Relaxed structures: Sn3Ge3N8

The amount of C in Sn3Ge3N8 was varied, by putting it in place of one N atom (site 1 of 8) in cells of 28 and 14 atoms. In each cell the atoms and the lattice relaxed.

C substituting for N (site 1 of 8) in Sn3Ge3N8 (Pm), 6.25% C, spin-polarized, relaxed in PBEsol (VASP):
28
Lattice="0 -6.4682 0 8.3432 0 0.0067 -4.0743 3.2341 7.4796" pbc="T T T"
N 6.037 -4.853 0.023
N 6.037 -1.615 0.023
Sn 5.651 -3.234 1.123
Sn 5.687 0 1.142
Ge 2.373 -3.234 1.667
Ge 2.327 0 1.651
N 1.462 -4.831 2.038
N 1.462 -1.638 2.038
N 4.072 -3.234 2.415
C 4.063 0 2.437
N -1.315 0 2.692
N -1.436 -3.234 2.76
Sn -0.264 -4.838 3.164
Sn -0.264 -1.631 3.164
Sn 4.61 -3.234 4.416
Sn 4.57 0 4.475
N 2.622 -3.234 5.068
N 2.596 0 5.121
N 0.089 -1.632 5.162
N 0.089 1.632 5.162
N 5.474 -1.617 5.258
N 5.474 1.617 5.258
Ge 1.852 -1.623 5.675
Ge 1.852 1.623 5.675
Ge -1.356 -1.621 6.301
Ge -1.356 1.621 6.301
N -1.359 -3.234 7.292
N -1.286 0 7.309

C substituting for N (site 1 of 8) in Sn3Ge3N8 (Pm), 12.5% C, relaxed in PBEsol (VASP):
14
Lattice="0 -3.206 0 -8.4234 0 -0.0012 4.1185 0 -7.548" pbc="T T T"
N 1.814 -1.603 -7.531
Sn 1.453 0 -6.394
Ge -1.941 0 -5.906
N -2.847 -1.603 -5.529
C -0.193 0 -5.102
N -5.656 0 -4.803
Sn -4.541 -1.603 -4.358
Sn 0.297 0 -3.044
N -1.699 0 -2.408
N -4.224 -1.603 -2.335
N 1.207 -1.603 -2.231
Ge -2.451 -1.603 -1.803
Ge -5.696 -1.603 -1.201
N -5.658 0 -0.201
